Relaxed structures: MoWCr4

In MoWCr4, every Mo atom was replaced by V, Mn, Zr or Nb. Each began in the structure of MoWCr4, and the atoms and the lattice relaxed within its symmetry.

MoWCr4 (Pmma), relaxed in PBEsol (VASP):
{"group": "Pmma", "cell": {"a": 4.757, "b": 4.757, "c": 6.735}, "sites": [["Cr", "2a", 0, 0, 0], ["Cr", "2d", 0, 0.5, 0.5], ["Cr", "4k", 0.25, 0.2504, 0.2507], ["Mo", "2e", 0.25, 0, 0.6254], ["W", "2f", 0.25, 0.5, 0.8754]]}

ZrWCr4 (Pmma), held on the lattice of MoWCr4, relaxed in PBEsol (VASP):
{"group": "Pmma", "cell": {"a": 4.757, "b": 4.757, "c": 6.735}, "sites": [["Cr", "2a", 0, 0, 0], ["Cr", "2d", 0, 0.5, 0.5], ["Cr", "4k", 0.25, 0.2536, 0.2417], ["W", "2f", 0.25, 0.5, 0.879], ["Zr", "2e", 0.25, 0, 0.6264]]}
